Relaxed structures: BaPt2Zn2

Hydrostatic pressure was applied to BaPt2Zn2. The atoms and the lattice relaxed at each pressure.

BaPt2Zn2 (I4/mmm), relaxed in vdW-DF3-opt2 (Quantum ESPRESSO):
{"group": "I4/mmm", "cell": {"a": 4.36, "c": 10.937}, "sites": [["Ba", "2a", 0, 0, 0], ["Pt", "4e", 0, 0, 0.3766], ["Zn", "4d", 0, 0.5, 0.25]]}

BaPt2Zn2 (I4/mmm), at 1 GPa, relaxed in r2SCAN (our DFT code):
{"group": "I4/mmm", "cell": {"a": 4.345, "c": 10.949}, "sites": [["Ba", "2a", 0, 0, 0], ["Pt", "4e", 0, 0, 0.3762], ["Zn", "4d", 0, 0.5, 0.25]]}

BaPt2Zn2 (I4/mmm), at 1 GPa, relaxed in PBEsol (our DFT code):
{"group": "I4/mmm", "cell": {"a": 4.294, "c": 10.909}, "sites": [["Ba", "2a", 0, 0, 0], ["Pt", "4e", 0, 0, 0.3779], ["Zn", "4d", 0, 0.5, 0.25]]}

BaPt2Zn2 (I4/mmm), at 1 GPa, relaxed in HSE06 (our DFT code):
{"group": "I4/mmm", "cell": {"a": 4.353, "c": 11.06}, "sites": [["Ba", "2a", 0, 0, 0], ["Pt", "4e", 0, 0, 0.3774], ["Zn", "4d", 0, 0.5, 0.25]]}

BaPt2Zn2 (I4/mmm), at 2 GPa, relaxed in r2SCAN (our DFT code):
{"group": "I4/mmm", "cell": {"a": 4.326, "c": 10.932}, "sites": [["Ba", "2a", 0, 0, 0], ["Pt", "4e", 0, 0, 0.3765], ["Zn", "4d", 0, 0.5, 0.25]]}

BaPt2Zn2 (I4/mmm), at 2 GPa, relaxed in PBEsol (our DFT code):
{"group": "I4/mmm", "cell": {"a": 4.274, "c": 10.9}, "sites": [["Ba", "2a", 0, 0, 0], ["Pt", "4e", 0, 0, 0.3781], ["Zn", "4d", 0, 0.5, 0.25]]}

BaPt2Zn2 (I4/mmm), at 2 GPa, relaxed in HSE06 (our DFT code):
{"group": "I4/mmm", "cell": {"a": 4.333, "c": 11.042}, "sites": [["Ba", "2a", 0, 0, 0], ["Pt", "4e", 0, 0, 0.3777], ["Zn", "4d", 0, 0.5, 0.25]]}

BaPt2Zn2 (I4/mmm), at 3 GPa, relaxed in r2SCAN (our DFT code):
{"group": "I4/mmm", "cell": {"a": 4.308, "c": 10.917}, "sites": [["Ba", "2a", 0, 0, 0], ["Pt", "4e", 0, 0, 0.3767], ["Zn", "4d", 0, 0.5, 0.25]]}

BaPt2Zn2 (I4/mmm), at 3 GPa, relaxed in PBEsol (our DFT code):
{"group": "I4/mmm", "cell": {"a": 4.255, "c": 10.892}, "sites": [["Ba", "2a", 0, 0, 0], ["Pt", "4e", 0, 0, 0.3784], ["Zn", "4d", 0, 0.5, 0.25]]}

BaPt2Zn2 (I4/mmm), at 3 GPa, relaxed in vdW-DF3-opt2 (Quantum ESPRESSO):
{"group": "I4/mmm", "cell": {"a": 4.301, "c": 10.893}, "sites": [["Ba", "2a", 0, 0, 0], ["Pt", "4e", 0, 0, 0.3773], ["Zn", "4d", 0, 0.5, 0.25]]}

BaPt2Zn2 (I4/mmm), at 3 GPa, relaxed in r2SCAN+SOC (our DFT code):
{"group": "I4/mmm", "cell": {"a": 4.31, "c": 10.872}, "sites": [["Ba", "2a", 0, 0, 0], ["Pt", "4e", 0, 0, 0.3772], ["Zn", "4d", 0, 0.5, 0.25]]}

BaPt2Zn2 (I4/mmm), at 3 GPa, relaxed in HSE06 (our DFT code):
{"group": "I4/mmm", "cell": {"a": 4.313, "c": 11.027}, "sites": [["Ba", "2a", 0, 0, 0], ["Pt", "4e", 0, 0, 0.3779], ["Zn", "4d", 0, 0.5, 0.25]]}
